Relaxed structures: CdZnCl2Br2

Sheets with different numbers of (100) layers were taken from layered CdZnCl2Br2, stacked as in the bulk. Indices refer to the conventional cell of the ordered crystal (Cm). Each sheet stands free in vacuum, and its atoms and in-plane lattice relaxed.

CdZnCl2Br2 (Cm), relaxed in PBE+D3(BJ) (Quantum ESPRESSO):
{"group": "Cm", "cell": {"a": 12.476, "b": 3.788, "c": 6.575, "beta": 102.25}, "sites": [["Br", "2a", 0.1254, 0, 0.3968], ["Br", "2a", 0.3704, 0, 0.1336], ["Cd", "2a", 0.0006, 0, 0.9986], ["Cl", "2a", 0.1153, 0.5, 0.8594], ["Cl", "2a", 0.3888, 0.5, 0.6084], ["Zn", "2a", 0.4996, 0, 0.5033]]}

CdZnCl2Br2 (Cm), relaxed in LDA (CP2K):
{"group": "Cm", "cell": {"a": 12.084, "b": 3.724, "c": 6.489, "beta": 102.52}, "sites": [["Br", "2a", 0.1273, 0, 0.3994], ["Br", "2a", 0.3677, 0, 0.1333], ["Cd", "2a", 0.0011, 0, 0.9994], ["Cl", "2a", 0.1178, 0.5, 0.8577], ["Cl", "2a", 0.3872, 0.5, 0.6056], ["Zn", "2a", 0.4989, 0, 0.5046]]}

A sheet of CdZnCl2Br2 (Cm), 1 layer, relaxed in r2SCAN+D3(BJ) (VASP):
6
Lattice="6.554 0 0 0 3.7699 0 0 0 16.1094" pbc="T T F"
Br 5.328 1.885 6.496
Cl 2.284 0 6.734
Cd 0.01 0 8.078
Zn 3.25 1.885 8.084
Cl 1.221 1.885 9.478
Br 4.292 0 9.616

A sheet of CdZnCl2Br2 (Cm), 1 layer, relaxed in PBE+D3(BJ) (Quantum ESPRESSO):
6
Lattice="6.5754 0 0 0 3.7856 0 0 0 16.1094" pbc="T T F"
Br 5.347 1.893 6.488
Cl 2.289 0 6.724
Cd 0.009 0 8.077
Zn 3.263 1.893 8.086
Cl 1.222 1.893 9.486
Br 4.309 0 9.626

A sheet of CdZnCl2Br2 (Cm), 1 layer, relaxed in LDA (CP2K):
6
Lattice="6.476 0 0 0 3.7137 0 0 0 16.1094" pbc="T T F"
Br 5.257 1.857 6.509
Cl 2.27 0 6.754
Cd 0.005 0 8.079
Zn 3.206 1.857 8.083
Cl 1.22 1.857 9.466
Br 4.233 0 9.597

A sheet of CdZnCl2Br2 (Cm), 2 layers, relaxed in r2SCAN+D3(BJ) (VASP):
12
Lattice="6.5529 0 0 0 3.7703 0 0 0 22.1726" pbc="T T F"
Br 5.319 1.885 6.47
Cl 2.267 0 6.703
Cd 6.552 0 8.056
Zn 3.241 1.885 8.051
Cl 1.216 1.885 9.45
Br 4.272 0 9.576
Br 0.102 0 12.595
Cl 3.614 1.885 12.831
Zn 4.58 0 14.184
Cd 1.342 1.885 14.162
Cl 2.55 0 15.568
Br 5.624 1.885 15.708

A sheet of CdZnCl2Br2 (Cm), 2 layers, relaxed in PBE+D3(BJ) (Quantum ESPRESSO):
12
Lattice="6.5754 0 0 0 3.7864 0 0 0 22.1726" pbc="T T F"
Br 5.348 1.893 6.464
Cl 2.276 0 6.694
Zn 3.26 1.893 8.047
Cd 0.003 0 8.063
Cl 1.224 1.893 9.461
Br 4.293 0 9.584
Br 0.101 0 12.588
Cl 3.616 1.893 12.818
Zn 4.592 0 14.176
Cd 1.339 1.893 14.167
Cl 2.552 0 15.576
Br 5.637 1.893 15.715

A sheet of CdZnCl2Br2 (Cm), 2 layers, relaxed in LDA (CP2K):
12
Lattice="6.4815 0 0 0 3.7191 0 0 0 22.1726" pbc="T T F"
Br 5.247 1.86 6.591
Cl 2.243 0 6.829
Zn 3.189 1.86 8.147
Cd 6.465 0 8.171
Cl 1.208 1.86 9.548
Br 4.207 0 9.665
Br 0.107 0 12.5
Cl 3.593 1.86 12.738
Zn 4.534 0 14.066
Cd 1.331 1.86 14.068
Cl 2.548 0 15.45
Br 5.561 1.86 15.58
